Crystal record: LiAg3HfSe4 (P-43m)

LiAg3HfSe4 was modelled from LiAg3ZrSe4 (P-43m) by replacing Zr by Hf.

Method
r2SCAN: meta-GGA DFT (our DFT code), gave the structure
HSE06: hybrid DFT (VASP), relaxed for itself
PBEsol: plane-wave DFT (VASP), relaxed for itself

Computing times, on virtual CPUs of a shared AMD EPYC server
Method | k-points | One run
r2SCAN (our DFT code) | 5×5×5 | 44 s on 1 CPU
PBEsol (VASP) | 5×5×5 | not given
TM (VASP) | 5×5×5 | not given
r2SCAN+SOC (our DFT code) | 5×5×5 | 54 s on 2 CPUs
DD-r2SCANH (our DFT code) | 3×3×3 | 58 s on 2 CPUs
HSE06 (VASP) | 3×3×3 | not given
One run is the wall time to compute the 9-atom cell from scratch, at fixed geometry with those k-points, plus any analysis of its bands, orbitals and charges, which differs between methods. One run of DD-r2SCANH (our DFT code) leaves out the run for its permittivity. Semilocal runs correct the energies, forces and stresses of HSE06 (VASP) for a coarse k-mesh, and a single run's time leaves them out.

The HSE06 k-mesh is coarse, which can put its gap about 0.05 eV off.

Properties
Property | r2SCAN | HSE06 | PBEsol
Band gap (eV) | 1.64 | 2.18 | 1.19
Formation energy (eV/atom) | −0.780 | −0.823 | −0.655
Volume per atom (Å³) | 26.38 | 26.84 | 25.17
Mean static permittivity | 9.9 | n/a | 9.4
Bulk modulus (GPa) | n/a | n/a | 35
Harmonic-mean electron mass (m_e) | 0.283 | 0.304 | 0.235

In r2SCAN the gap is indirect; the valence edge is mainly Se p and Ag d; the conduction edge is mainly Ag s and Se s.

Stability
At 0 K, r2SCAN finds no imaginary vibration at the zone centre, though the machine-learned potential SevenNet-l3i5+D3(BJ) finds a vibration that is very soft or unstable.

Structure
The crystal is cubic (P-43m). Its primitive cell in JSON:
{"lattice_angstrom": [[6.1924, 0.0, 0.0], [0.0, 6.1924, 0.0], [0.0, 0.0, 6.1924]], "species": ["Li", "Se", "Se", "Se", "Se", "Hf", "Ag", "Ag", "Ag"], "fractional": [[0.0, 0.0, 0.0], [0.2609, 0.2609, 0.2609], [0.2609, 0.7391, 0.7391], [0.7391, 0.7391, 0.2609], [0.7391, 0.2609, 0.7391], [0.5, 0.5, 0.5], [0.0, 0.5, 0.5], [0.5, 0.0, 0.5], [0.5, 0.5, 0.0]]}